Relaxed structures: WMoO6

In WMoO6, one W atom in 4 was replaced by V, Nb or Ta. All runs used one cell of 32 atoms, in which the atoms and the lattice relaxed.

WMoO6 (Pc), relaxed in PBEsol:
{"group": "Pc", "cell": {"a": 5.307, "b": 5.241, "c": 7.748, "beta": 90.97}, "sites": [["Mo", "2a", 0.7454, 0.0234, 0.7122], ["O", "2a", 0.025, 0.2226, 0.2774], ["O", "2a", 0.2517, 0.4492, 0.007], ["O", "2a", 0.467, 0.2199, 0.7227], ["O", "2a", 0.5345, 0.2788, 0.2783], ["O", "2a", 0.7478, 0.0544, 0.9955], ["O", "2a", 0.9741, 0.2753, 0.7229], ["W", "2a", 0.2545, 0.476, 0.284]]}

V substituting for W in WMoO6 (Pc), 1 in 4, spin-polarized, relaxed in PBEsol (doubtful: the cells may differ in a second way, such as a distortion that only some of them made, so their differences needn't come from the stated change):
32
Lattice="-5.4571 5.497 -0.0734 -5.4577 -5.4977 -0.0733 5.3583 -0.0006 7.4503" pbc="T T T"
O -6.841 -0.024 -0.091
O -4.096 -2.755 -0.034
O -1.341 -0.024 -0.017
Mo -6.854 -0.373 1.714
W -4.11 2.385 1.732
O -5.538 -1.534 1.765
O -2.778 -1.457 1.799
Mo -1.396 -0.373 1.788
O -5.436 1.207 1.757
O -8.177 1.284 1.766
O -2.718 1.284 1.793
O -5.537 3.963 1.784
O -2.779 4.04 1.82
W -4.112 -3.112 1.858
O 0.021 1.208 1.879
O -6.85 -0.007 3.593
O -4.142 2.748 3.632
O -4.143 -2.735 3.665
O -1.435 -0.007 3.666
Mo -1.447 -5.114 5.476
O -2.775 -4.017 5.498
O -0.084 -3.999 5.538
V -4.167 -2.283 5.482
O -5.471 -1.269 5.468
O -2.86 -1.274 5.505
O -0.068 -1.25 5.543
Mo -1.43 0.384 5.476
O -2.798 1.492 5.503
O -0.108 1.486 5.532
W 1.29 -2.39 5.557
O 2.653 -1.255 5.581
O 1.263 2.753 7.379

Nb substituting for W in WMoO6 (Pc), 1 in 4, spin-polarized, relaxed in PBEsol (doubtful: the cells may differ in a second way, such as a distortion that only some of them made, so their differences needn't come from the stated change):
32
Lattice="-5.453 5.4717 -0.0717 -5.4527 -5.4714 -0.0724 5.3521 0 7.6125" pbc="T T T"
O -6.834 0.044 -0.08
O -4.089 -2.788 -0.046
O -1.349 0.045 -0.007
O -4.09 2.684 0.045
O -5.491 -1.455 1.749
Mo -6.838 -0.325 1.655
Mo -1.389 -0.325 1.727
O -2.744 -1.449 1.788
O -8.203 1.276 1.822
O -5.498 4.016 1.807
O -2.738 4.022 1.846
W -4.115 -3.061 1.863
O -5.475 1.264 1.901
O -2.75 1.27 1.94
O -0.021 1.269 1.928
W -4.115 2.407 1.88
O -4.141 -2.667 3.681
O -6.856 -0.025 3.665
O -1.42 -0.025 3.737
O -4.142 2.818 3.753
Mo -1.393 -5.171 5.488
Mo -1.486 0.299 5.487
O -2.782 -4.08 5.614
O -0.087 -3.987 5.611
Nb -4.163 -2.433 5.643
O -2.823 1.452 5.573
W 1.289 -2.402 5.711
O -2.743 -1.268 5.701
O -5.555 -1.235 5.666
O -0.057 -1.248 5.718
O -0.127 1.421 5.651
O 2.663 -1.279 5.751

Ta substituting for W in WMoO6 (Pc), 1 in 4, spin-polarized, relaxed in PBEsol (doubtful: the cells may differ in a second way, such as a distortion that only some of them made, so their differences needn't come from the stated change):
32
Lattice="-5.4346 5.4475 -0.0716 -5.4349 -5.4478 -0.0723 5.3345 0.001 7.6487" pbc="T T T"
O -6.814 0.04 -0.083
O -4.074 -2.762 -0.043
O -1.345 0.039 -0.011
O -4.075 2.688 0.054
Mo -6.812 -0.297 1.647
Mo -1.385 -0.297 1.718
O -5.456 -1.422 1.764
O -2.732 -1.435 1.805
O -8.182 1.279 1.826
O -5.466 4.026 1.821
W -4.103 -3.021 1.891
O -5.472 1.286 1.905
O -2.747 1.272 1.944
O -0.036 1.292 1.928
W -4.104 2.426 1.91
O -2.723 4.013 1.861
O -4.129 -2.674 3.71
O -6.833 -0.012 3.677
O -1.413 -0.011 3.748
O -4.128 2.797 3.775
Mo -1.363 -5.186 5.496
Mo -1.498 0.261 5.495
O -0.062 -3.998 5.638
O -2.804 1.45 5.6
O -2.756 -4.061 5.651
Ta -4.152 -2.5 5.692
O -2.746 -1.259 5.718
O -0.078 -1.269 5.738
O -0.112 1.386 5.69
W 1.284 -2.409 5.759
O 2.643 -1.267 5.771
O -0.124 4.188 5.757
